Computed properties of CdSr2Ca2O5 (Cm)

CdSr2Ca2O5 was derived from BaSr4O5 (C2/m) by replacing Ba by Cd, then replacing 50% of the Sr by Ca in an ordered pattern.

VASP relaxed the cell in r2SCAN, with PBE PAW potentials (O, Ca_sv, Sr_sv, Cd), a 520 eV cutoff, Gaussian smearing of 0.02 eV. That geometry also served for the hybrid HSE06 (VASP). A copy was also relaxed with PBEsol (VASP).

Computing times, on virtual CPUs of a shared Intel Xeon server
Method | k-points | One run
r2SCAN (VASP) | 7×7×7 | not given
r2SCAN (GPAW) | 7×7×7 | 28 min on 8 CPUs
PBEsol (VASP) | 7×7×7 | not given
MS0 (VASP) | 7×7×7 | not given
HSE06 (VASP) | 4×4×4 | not given
One run is the wall time to compute the 10-atom cell from scratch, at fixed geometry with those k-points, plus any analysis of its bands, orbitals and charges, which differs between methods.

The crystal is monoclinic (Cm). Its primitive cell in POSCAR format:
CdSr2Ca2O5
1.0
0 -3.4887 0
-5.786 1.7444 -0.0247
-1.5982 1.7444 -7.4596
O Ca Sr Cd
5 2 2 1
Direct
0.9913 0.484 0.4987
0.8071 0.9148 0.6994
0.2084 0.1192 0.2977
0.5955 0.2838 0.9071
0.3983 0.6963 0.1003
0.7979 0.3944 0.2014
0.4017 0.2001 0.6033
0.202 0.5997 0.8044
0.5983 0.8052 0.3914
0.9994 0.0026 0.9962

Sr has 6 O at 2.43 to 2.56 Å; Ca has 6 O at 2.37 to 2.47 Å; Cd has 6 O at 2.38 to 2.53 Å.

At 0 K, the machine-learned potential SevenNet-l3i5 finds no imaginary vibration in a supercell of 40 atoms. Its r2SCAN energy of mixing from CdSr4O5 and CdCa4O5 in the C2/m structure is +18 meV/atom.

Property | Method and value
Band gap (eV) | r2SCAN gives 3.21, HSE06 gives 4.11, PBEsol gives 2.62
Formation energy (eV/atom) | r2SCAN gives −2.736, PBEsol gives −2.562
Volume per atom (Å³) | r2SCAN gives 15.04, PBEsol gives 14.76
Harmonic-mean electron mass (m_e) | r2SCAN gives 0.418, PBEsol gives 0.383

In r2SCAN the gap is indirect; the valence edge is mainly O p; the conduction edge is mainly Cd s, O p and O s.